Trigonal TiCoSi4 from first principles

The starting structure is that of CoNiSi4 (R-3m), with Ni replaced by Ti.

Structure relaxed by r2SCAN in our DFT code. Relaxed separately: PBEsol (our DFT code) and the machine-learned potential SevenNet-l3i5.

Computing times, on virtual CPUs of a shared AMD EPYC server
Method | k-points | One run
r2SCAN (our DFT code) | 11×11×11 | 48 s on 1 CPU
r2SCAN (VASP) | 11×11×11 | not given
PBEsol (our DFT code) | 11×11×11 | 28 s on 1 CPU
r2SCAN (our DFT code, second run) | 11×11×11 | 33 s on 1 CPU
SCAN+rVV10 (VASP) | 11×11×11 | not given
HSEsol (our DFT code) | 10×10×10 | 75 s on 8 CPUs
HSE06 (our DFT code) | 10×10×10 | 34 s on 8 CPUs
SevenNet-l3i5 | n/a | under 1 s on 1 CPU
PBEsol+DMFT (w2dynamics) | 12×12×12 | not given
One run is the wall time to compute the 6-atom cell from scratch, at fixed geometry with those k-points, plus any analysis of its bands, orbitals and charges, which differs between methods. DMFT's k-points and times are for primitive cells, which can have fewer atoms, and one run covers its bands and all the iterations of its loop.

The properties listed below are for a state with no moment on Co. The density of states is a broadened average over interpolated bands, and can be 20% or more from the value at the Fermi level itself.

The crystal is trigonal (R-3m). Its primitive cell in JSON:
{"lattice_angstrom": [[1.812, 3.1385, 0.0], [1.812, -3.1385, 0.0], [-1.812, -1.0462, -7.6205]], "species": ["Si", "Si", "Si", "Si", "Ti", "Co"], "fractional": [[0.248, 0.624, 0.8719], [0.1968, 0.0984, 0.2952], [0.8032, 0.9016, 0.7048], [0.752, 0.376, 0.1281], [0.0, 0.5, 0.5], [0.0, 0.0, 0.0]]}

Formation energy (eV/atom): r2SCAN gives −0.376, PBEsol gives −0.490, SevenNet-l3i5 gives −0.375
Volume per atom (Å³): r2SCAN gives 14.45, PBEsol gives 14.28, SevenNet-l3i5 gives 14.69
Bulk modulus (GPa): PBEsol gives 150, SevenNet-l3i5 gives 121
Density of states at E_F (states/eV per atom): r2SCAN gives 0.29, PBEsol gives 0.32
Shear modulus (GPa): PBEsol gives 80, SevenNet-l3i5 gives 35
Debye temperature from elasticity (K): PBEsol gives 592, SevenNet-l3i5 gives 396

It has no band gap in r2SCAN. It has none in HSEsol or HSE06 either. Dynamical mean-field theory (PBEsol+DMFT in w2dynamics; U = 7.3 eV and J = 0.88 eV on Co d; U = 3.7 eV and J = 0.57 eV on Ti d) describes the paramagnet at 600 K. Such results depend on U and J. The paramagnet is a Fermi liquid. It has a mass enhancement of 1.1 and no large unscreened d moment.

At 0 K, PBEsol finds no imaginary vibration at the zone centre, though SevenNet-l3i5 finds it unstable, with imaginary vibration in a supercell of 24 atoms (down to 94i cm⁻¹).